Relaxed structures: ZrSnS2Se2

The amount of P in ZrSnS2Se2 was varied, by putting it in place of one Se atom in cells of 24 and 12 atoms. In each cell the atoms and the lattice relaxed.

ZrSnS2Se2 (P2/m), relaxed in r2SCAN+rVV10 (VASP):
{"group": "P2/m", "cell": {"a": 6.087, "b": 3.729, "c": 6.585, "beta": 93.49}, "sites": [["S", "2n", 0.2341, 0.5, 0.1715], ["Se", "2m", 0.2627, 0, 0.6744], ["Sn", "1f", 0, 0.5, 0.5], ["Zr", "1a", 0, 0, 0]]}

ZrSnS2Se2 (P2/m), relaxed in optB88-vdW (CP2K):
{"group": "P2/m", "cell": {"a": 5.983, "b": 3.774, "c": 6.733, "beta": 93.8}, "sites": [["S", "2n", 0.2408, 0.5, 0.1658], ["Se", "2m", 0.2713, 0, 0.6809], ["Sn", "1f", 0, 0.5, 0.5], ["Zr", "1a", 0, 0, 0]]}

P substituting for Se in ZrSnS2Se2 (P2/m), 12.5% P, relaxed in PBE+D3(BJ) (VASP):
24
Lattice="-5.6063 0 6.5034 5.8865 0 6.7926 -5.7464 7.4026 -0.1446" pbc="T T T"
S -1.337 1.825 1.12
Se -4.183 3.561 2.107
Se 1.761 0 2.237
Sn -5.558 5.542 3.258
Sn 0.188 1.861 3.402
Se -1.414 0 4.429
Se -1.53 3.631 4.493
S -4.2 1.844 5.452
S -4.133 5.539 5.456
S 1.613 1.864 5.6
Zr -5.526 0 6.525
Zr -5.604 3.609 6.454
Zr 0.142 3.794 6.599
Zr 0.225 0 6.69
S -7.083 5.551 7.454
S -1.337 1.852 7.598
S -1.197 5.577 7.768
Se 1.759 0 8.823
Se -4.043 3.842 8.755
Sn -5.822 5.597 9.678
Sn -0.076 1.806 9.823
P -1.299 0 11.143
Se -1.389 3.772 11.141
S -4.06 5.559 12.1

P substituting for Se in ZrSnS2Se2 (P2/m), 12.5% P, relaxed in optB88-vdW (CP2K):
24
Lattice="-5.7175 0 6.6632 6.0473 0 6.9975 -5.8824 7.5379 -0.1672" pbc="T T T"
S -1.394 1.843 1.066
Se -4.318 3.625 2.117
Se 1.772 0 2.287
Sn -5.58 5.638 3.438
Sn 0.303 1.9 3.605
Se -1.377 0 4.539
Se -1.505 3.68 4.61
S -4.223 5.626 5.633
S -4.288 1.868 5.67
S 1.659 1.912 5.8
Zr -5.753 3.596 6.63
Zr -5.651 0 6.716
Zr 0.13 3.941 6.797
Zr 0.257 0 6.872
S -7.218 5.652 7.606
S -1.336 1.886 7.774
S -1.229 5.695 7.897
Se -4.153 3.913 8.947
Se 1.785 0 9.01
Sn -5.988 5.675 9.848
Sn -0.106 1.862 10.015
P -1.188 0 11.44
Se -1.34 3.858 11.44
S -4.123 5.67 12.501

P substituting for Se in ZrSnS2Se2 (P2/m), 25% P, relaxed in PBE+D3(BJ) (VASP):
12
Lattice="-5.6395 3.7025 -0.236 5.6395 3.7025 0.236 -0.2446 -3.7025 -6.6466" pbc="T T T"
S -1.616 -1.885 -5.626
S -1.616 1.885 -5.626
Se 1.417 0 -4.466
Se 1.367 3.703 -4.333
Sn -0.285 1.808 -3.378
Sn 5.355 1.894 -3.142
P -1.6 0 -2.122
Se -1.69 3.703 -2.098
S 1.453 1.889 -1.07
S 1.453 5.517 -1.07
Zr -5.517 3.703 -0.287
Zr 0.056 3.703 -0.014

P substituting for Se in ZrSnS2Se2 (P2/m), 25% P, relaxed in r2SCAN+rVV10 (VASP):
12
Lattice="-5.798 3.7247 -0.2109 5.798 3.7247 0.2109 -0.2194 -3.7247 -6.7034" pbc="T T T"
S -1.598 -1.887 -5.67
S -1.598 1.887 -5.67
Se 1.398 0 -4.473
Se 1.37 3.725 -4.332
Sn -0.317 1.835 -3.462
Sn 5.481 1.89 -3.251
P -1.505 0 -2.155
Se -1.661 3.725 -2.137
S 1.446 1.883 -1.058
S 1.446 5.566 -1.058
Zr -5.648 3.725 -0.226
Zr 0.089 3.725 -0.025

P substituting for Se in ZrSnS2Se2 (P2/m), 25% P, relaxed in optB88-vdW (CP2K):
12
Lattice="-5.8031 3.7748 -0.2384 5.8031 3.7748 0.2384 -0.2459 -3.7748 -6.8504" pbc="T T T"
S -1.656 -1.917 -5.846
S -1.656 1.917 -5.846
Se 1.391 0 -4.587
Se 1.354 3.775 -4.437
Sn -0.404 1.861 -3.609
Sn 5.399 1.914 -3.371
P -1.506 0 -2.175
Se -1.677 3.775 -2.142
S 1.509 1.911 -0.968
S 1.509 5.638 -0.968
Zr -5.609 3.775 -0.275
Zr 0.116 3.775 -0.028
